Relaxed structures: CdHgS2

The outermost plane of S on both faces of a (11-20) film of CdHgS2 was replaced by Se or Te. The film has 16 atoms in its cell. They relaxed, at the in-plane lattice that an earlier step gave it.

A (11-20) film of CdHgS2, about 8 Å thick ({110} on the underlying cubic axes), relaxed in PBE (Quantum ESPRESSO):
16
Lattice="7.2915 -0.0006 0 -2.439 6.886 0 0 0 19.3313" pbc="T T F"
S 1.124 4.401 6.268
S 6.035 0.898 6.363
Cd -0.993 3.292 7.021
Hg 1.419 6.776 7.088
Hg 2.394 3.404 8.186
Cd 7.213 0.043 8.439
S 4.766 4.361 8.696
S 2.317 0.924 8.778
S 5.986 0.918 10.636
S 1.098 4.367 10.554
Cd 5.993 3.486 10.893
Hg 1.175 6.847 11.145
Hg 2.638 3.333 12.243
Cd -2.212 6.735 12.31
S 4.816 4.341 12.968
S 2.343 0.958 13.064

A (11-20) film of CdHgS2, about 8 Å thick ({110} on the underlying cubic axes), with Se for the outermost S, relaxed in PBE (Quantum ESPRESSO):
16
Lattice="7.2915 -0.0006 0 -2.439 6.886 0 0 0 19.7778" pbc="T T F"
Se 1.17 4.382 6.298
Se 6.082 0.844 6.409
Cd -1.028 3.311 7.214
Hg 1.358 6.819 7.31
Hg 2.387 3.426 8.406
Cd 7.215 0.033 8.657
S 4.778 4.349 8.937
S 2.314 0.934 9.038
S 1.095 4.377 10.74
S 5.997 0.906 10.841
Cd 5.996 3.476 11.121
Hg 1.168 6.869 11.371
Hg 2.577 3.376 12.467
Cd -2.248 6.754 12.564
Se 4.862 4.287 13.369
Se 2.39 0.939 13.48

A (11-20) film of CdHgS2, about 8 Å thick ({110} on the underlying cubic axes), with Te for the outermost S, relaxed in PBE (Quantum ESPRESSO):
16
Lattice="7.2915 -0.0006 0 -2.439 6.886 0 0 0 19.7778" pbc="T T F"
Te 1.213 4.343 6.04
Te 6.157 0.793 6.165
Cd -1.112 3.358 7.188
Hg 1.303 6.862 7.274
Hg 2.365 3.445 8.403
Cd 7.241 0.021 8.648
S 4.777 4.342 8.98
S 2.332 0.933 9.068
S 1.113 4.376 10.71
S 5.996 0.899 10.798
Cd 6.021 3.464 11.13
Hg 3.585 0.002 11.375
Hg 2.522 3.419 12.503
Cd -2.331 6.801 12.59
Te 4.938 4.236 13.613
Te 2.432 0.9 13.737
